GaPS2Se2 (P2/m)

This crystal was derived from GaVS2Se2 (P2/m; itself made from SnSe2 by substitution) by replacing V by P.

PBE+D3(BJ): plane-wave DFT (VASP), gave the structure

Computing times, on virtual CPUs of a shared server
Method | k-points | One run
PBE+D3(BJ) (VASP) | 7×12×7 | 2.5 min on 1 CPU
One run is the wall time to compute the 6-atom cell from scratch, at fixed geometry with those k-points, plus any analysis of its bands, orbitals and charges, which differs between methods.

The density of states is a broadened average over interpolated bands, and can be 20% or more from the value at the Fermi level itself. The formation energy's elemental references include orthorhombic P and the S8 molecule.

data_GaPS2Se2
_symmetry_space_group_name_H-M 'P2/m'
_symmetry_Int_Tables_number 10
_cell_length_a 5.723
_cell_length_b 3.343
_cell_length_c 6.037
_cell_angle_alpha 90
_cell_angle_beta 93.29
_cell_angle_gamma 90
loop_
_atom_site_label
_atom_site_fract_x
_atom_site_fract_y
_atom_site_fract_z
S1 0.2291 0 0.3527
P1 0 0.5 0.5
Ga1 0 0 0
Se1 0.7261 0.5 0.1721

Property | PBE+D3(BJ)
Formation energy (eV/atom) | −0.205
Volume per atom (Å³) | 19.22
Density of states at E_F (states/eV per atom) | 0.31

It has no band gap in PBE+D3(BJ), and the states at the Fermi level are mainly Se p and S p.